Relaxed structures: Pd2Ni6N

Films of Pd2Ni6N with (111) faces were cut to different thicknesses. Each has the bulk's composition, and bare surfaces. Indices refer to the conventional cell of the ordered crystal (Fm-3m). The in-plane lattice was held at the bulk's, and all atoms relaxed.

Pd2Ni6N (Fm-3m), relaxed in PBEsol:
{"group": "Fm-3m", "cell": {"a": 7.31}, "sites": [["N", "4a", 0, 0, 0], ["Ni", "24e", 0, 0, 0.2551], ["Pd", "8c", 0.25, 0.25, 0.25]]}

Pd2Ni6N (Fm-3m), relaxed in r2SCAN+rVV10:
{"group": "Fm-3m", "cell": {"a": 7.314}, "sites": [["N", "4a", 0, 0, 0], ["Ni", "24e", 0, 0, 0.2557], ["Pd", "8c", 0.25, 0.25, 0.25]]}

The (111) surface of Pd2Ni6N (Fm-3m), 4.2 Å film, relaxed in r2SCAN:
9
Lattice="5.1909 0 0 -2.5955 4.4955 0 0 0 15.1536" pbc="T T F"
Pd 0 0 6.372
Ni 2.595 0.051 6.571
Ni 1.342 2.222 6.571
Ni 3.849 2.222 6.571
N 0 2.997 7.577
Ni 0 1.447 8.583
Ni -1.342 3.772 8.583
Ni 1.342 3.772 8.583
Pd 2.595 1.498 8.782

The (111) surface of Pd2Ni6N (Fm-3m), 4.2 Å film, relaxed in PBEsol:
9
Lattice="5.1687 0 0 -2.5844 4.4762 0 0 0 15.1536" pbc="T T F"
Pd 0 0 6.38
Ni 2.584 0.051 6.575
Ni 1.337 2.212 6.575
Ni 3.832 2.212 6.575
N 0 2.984 7.577
Ni 0 1.441 8.579
Ni -1.337 3.756 8.579
Ni 1.337 3.756 8.579
Pd 2.584 1.492 8.773

The (111) surface of Pd2Ni6N (Fm-3m), 4.2 Å film, relaxed in r2SCAN+rVV10:
9
Lattice="5.1719 0 0 -2.5859 4.479 0 0 0 15.1536" pbc="T T F"
Pd 0 0 6.375
Ni 2.586 0.052 6.568
Ni 1.338 2.214 6.568
Ni 3.834 2.214 6.568
N 0 2.986 7.577
Ni 0 1.441 8.585
Ni -1.338 3.758 8.585
Ni 1.338 3.758 8.585
Pd 2.586 1.493 8.778

The (111) surface of Pd2Ni6N (Fm-3m), 8.4 Å film, relaxed in r2SCAN:
18
Lattice="5.1909 0 0 -2.5955 4.4955 0 0 0 19.3738" pbc="T T F"
Pd 0 0 6.414
Ni 2.595 0.039 6.542
Ni 1.332 2.228 6.542
Ni 3.859 2.228 6.542
N 0 2.997 7.552
Ni 0 1.454 8.63
Ni -1.336 3.768 8.63
Ni 1.336 3.768 8.63
Pd 2.595 1.498 8.675
Ni 1.259 0.727 10.743
Ni 3.932 0.727 10.743
Pd 0 2.997 10.699
Ni 2.595 3.041 10.743
N 2.595 1.498 11.822
Ni -1.264 2.267 12.832
Ni 1.264 2.267 12.832
Ni 0 4.456 12.832
Pd 0 0 12.96

The (111) surface of Pd2Ni6N (Fm-3m), 8.4 Å film, relaxed in PBEsol:
18
Lattice="5.1687 0 0 -2.5844 4.4762 0 0 0 19.3738" pbc="T T F"
Pd 0 0 6.438
Ni 2.584 0.041 6.558
Ni 1.328 2.217 6.558
Ni 3.841 2.217 6.558
N 0 2.984 7.558
Ni 0 1.448 8.633
Ni -1.331 3.752 8.633
Ni 1.331 3.752 8.633
Pd 2.584 1.492 8.683
Ni 1.254 0.724 10.74
Ni 3.915 0.724 10.74
Pd 0 2.984 10.691
Ni 2.584 3.028 10.74
N 2.584 1.492 11.815
Ni -1.256 2.259 12.816
Ni 1.256 2.259 12.816
Ni 0 4.435 12.816
Pd 0 0 12.936

The (111) surface of Pd2Ni6N (Fm-3m), 8.4 Å film, relaxed in r2SCAN+rVV10:
18
Lattice="5.1719 0 0 -2.5859 4.479 0 0 0 19.3738" pbc="T T F"
Pd 0 0 6.425
Ni 2.586 0.041 6.547
Ni 1.329 2.219 6.547
Ni 3.843 2.219 6.547
N 0 2.986 7.558
Ni 0 1.447 8.635
Ni -1.333 3.755 8.635
Ni 1.333 3.755 8.635
Pd 2.586 1.493 8.679
Ni 1.253 0.724 10.739
Ni 3.919 0.724 10.739
Pd 0 2.986 10.695
Ni 2.586 3.032 10.739
N 2.586 1.493 11.815
Ni -1.257 2.26 12.827
Ni 1.257 2.26 12.827
Ni 0 4.438 12.827
Pd 0 0 12.949

The (111) surface of Pd2Ni6N (Fm-3m), 12.7 Å film, relaxed in r2SCAN:
27
Lattice="5.1909 0 0 -2.5955 4.4955 0 0 0 23.594" pbc="T T F"
Pd 0 0 6.408
Ni 2.595 0.035 6.529
Ni 1.328 2.23 6.529
Ni 3.863 2.23 6.529
N 0 2.997 7.548
Ni 0 1.455 8.627
Ni -1.335 3.768 8.627
Ni 1.335 3.768 8.627
Pd 2.595 1.498 8.654
Ni 1.267 0.731 10.723
Ni 3.924 0.731 10.723
Pd 0 2.997 10.722
Ni 2.595 3.033 10.723
N 2.595 1.498 11.797
Pd 0 0 12.872
Ni -1.267 2.266 12.871
Ni 1.267 2.266 12.871
Ni 0 4.459 12.871
Pd 2.595 1.498 14.94
Ni 0 1.542 14.967
Ni -1.26 3.725 14.967
Ni 1.26 3.725 14.967
N 0 0 16.046
Ni 1.328 0.767 17.065
Ni 3.863 0.767 17.065
Ni 2.595 2.962 17.065
Pd 0 2.997 17.186

The (111) surface of Pd2Ni6N (Fm-3m), 12.7 Å film, relaxed in PBEsol:
27
Lattice="5.1687 0 0 -2.5844 4.4762 0 0 0 23.594" pbc="T T F"
Pd 0 0 6.442
Ni 2.584 0.037 6.554
Ni 1.325 2.219 6.554
Ni 3.844 2.219 6.554
N 0 2.984 7.562
Ni 0 1.45 8.64
Ni -1.329 3.751 8.64
Ni 1.329 3.751 8.64
Pd 2.584 1.492 8.671
Ni 1.261 0.728 10.73
Ni 3.908 0.728 10.73
Pd 0 2.984 10.725
Ni 2.584 3.021 10.73
N 2.584 1.492 11.797
Pd 0 0 12.869
Ni -1.261 2.256 12.864
Ni 1.261 2.256 12.864
Ni 0 4.44 12.864
Pd 2.584 1.492 14.923
Ni 0 1.534 14.954
Ni -1.256 3.709 14.954
Ni 1.256 3.709 14.954
N 0 0 16.032
Ni 1.325 0.765 17.04
Ni 3.844 0.765 17.04
Ni 2.584 2.947 17.04
Pd 0 2.984 17.152

The (111) surface of Pd2Ni6N (Fm-3m), 12.7 Å film, relaxed in r2SCAN+rVV10:
27
Lattice="5.1719 0 0 -2.5859 4.479 0 0 0 23.594" pbc="T T F"
Pd 0 0 6.426
Ni 2.586 0.037 6.541
Ni 1.325 2.221 6.541
Ni 3.847 2.221 6.541
N 0 2.986 7.562
Ni 0 1.448 8.638
Ni -1.332 3.755 8.638
Ni 1.332 3.755 8.638
Pd 2.586 1.493 8.665
Ni 1.26 0.727 10.725
Ni 3.912 0.727 10.725
Pd 0 2.986 10.725
Ni 2.586 3.024 10.725
N 2.586 1.493 11.797
Pd 0 0 12.869
Ni -1.26 2.259 12.869
Ni 1.26 2.259 12.869
Ni 0 4.441 12.869
Pd 2.586 1.493 14.929
Ni 0 1.538 14.956
Ni -1.254 3.71 14.956
Ni 1.254 3.71 14.956
N 0 0 16.033
Ni 1.325 0.765 17.053
Ni 3.847 0.765 17.053
Ni 2.586 2.949 17.053
Pd 0 2.986 17.168

The (111) surface of Pd2Ni6N (Fm-3m), 16.9 Å film, relaxed in r2SCAN:
36
Lattice="5.1909 0 0 -2.5955 4.4955 0 0 0 27.8143" pbc="T T F"
Pd 0 0 6.4
Ni 2.595 0.034 6.518
Ni 1.327 2.231 6.518
Ni 3.864 2.231 6.518
N 0 2.997 7.539
Ni 0 1.456 8.618
Pd 2.595 1.498 8.641
Ni -1.335 3.768 8.618
Ni 1.335 3.768 8.618
Ni 1.269 0.733 10.713
Ni 3.922 0.733 10.713
Pd 0 2.997 10.714
Ni 2.595 3.03 10.713
N 2.595 1.498 11.795
Pd 0 0 12.853
Ni -1.267 2.265 12.868
Ni 1.267 2.265 12.868
Ni 0 4.46 12.868
Ni 0 1.534 14.947
Ni -1.267 3.729 14.947
Ni 1.267 3.729 14.947
Pd 2.595 1.498 14.961
N 0 0 16.02
Ni 1.327 0.766 17.102
Ni 3.864 0.766 17.102
Pd 0 2.997 17.1
Ni 2.595 2.964 17.102
Pd 0 0 19.173
Ni 2.595 0.043 19.196
Ni 1.335 2.226 19.196
Ni 3.856 2.226 19.196
N 0 2.997 20.276
Ni 0 1.465 21.296
Ni -1.327 3.763 21.296
Ni 1.327 3.763 21.296
Pd 2.595 1.498 21.415

The (111) surface of Pd2Ni6N (Fm-3m), 16.9 Å film, relaxed in PBEsol:
36
Lattice="5.1687 0 0 -2.5844 4.4762 0 0 0 27.8143" pbc="T T F"
Pd 0 0 6.442
Ni 2.584 0.037 6.552
Ni 1.324 2.22 6.552
Ni 3.845 2.22 6.552
N 0 2.984 7.561
Ni 0 1.451 8.64
Ni -1.328 3.751 8.64
Ni 1.328 3.751 8.64
Pd 2.584 1.492 8.668
Ni 1.263 0.729 10.728
Ni 3.906 0.729 10.728
Pd 0 2.984 10.727
Ni 2.584 3.018 10.728
N 2.584 1.492 11.802
Pd 0 0 12.859
Ni -1.262 2.255 12.87
Ni 1.262 2.255 12.87
Ni 0 4.442 12.87
Ni 0 1.526 14.944
Ni -1.262 3.713 14.944
Ni 1.262 3.713 14.944
Pd 2.584 1.492 14.955
N 0 0 16.012
Ni 1.321 0.763 17.086
Ni 3.847 0.763 17.086
Pd 0 2.984 17.087
Ni 2.584 2.951 17.086
Pd 0 0 19.146
Ni 2.584 0.041 19.174
Ni 1.328 2.218 19.174
Ni 3.841 2.218 19.174
N 0 2.984 20.253
Ni 0 1.455 21.262
Ni -1.324 3.749 21.262
Ni 1.324 3.749 21.262
Pd 2.584 1.492 21.372

The (111) surface of Pd2Ni6N (Fm-3m), 16.9 Å film, relaxed in r2SCAN+rVV10:
36
Lattice="5.1719 0 0 -2.5859 4.479 0 0 0 27.8143" pbc="T T F"
Pd 0 0 6.425
Ni 2.586 0.036 6.537
Ni 1.324 2.221 6.537
Ni 3.848 2.221 6.537
N 0 2.986 7.559
Ni 0 1.449 8.637
Ni -1.331 3.755 8.637
Ni 1.331 3.755 8.637
Pd 2.586 1.493 8.66
Ni 1.262 0.729 10.722
Ni 3.91 0.729 10.722
Pd 0 2.986 10.725
Ni 2.586 3.022 10.722
N 2.586 1.493 11.801
Pd 0 0 12.857
Ni -1.261 2.258 12.873
Ni 1.261 2.258 12.873
Ni 0 4.442 12.873
Ni 0 1.53 14.942
Ni -1.261 3.714 14.942
Ni 1.261 3.714 14.942
Pd 2.586 1.493 14.957
N 0 0 16.013
Ni 1.324 0.764 17.092
Ni 3.848 0.764 17.092
Pd 0 2.986 17.09
Ni 2.586 2.95 17.092
Pd 0 0 19.154
Ni 2.586 0.044 19.177
Ni 1.331 2.217 19.177
Ni 3.841 2.217 19.177
N 0 2.986 20.255
Ni 0 1.457 21.277
Ni -1.324 3.751 21.277
Ni 1.324 3.751 21.277
Pd 2.586 1.493 21.39
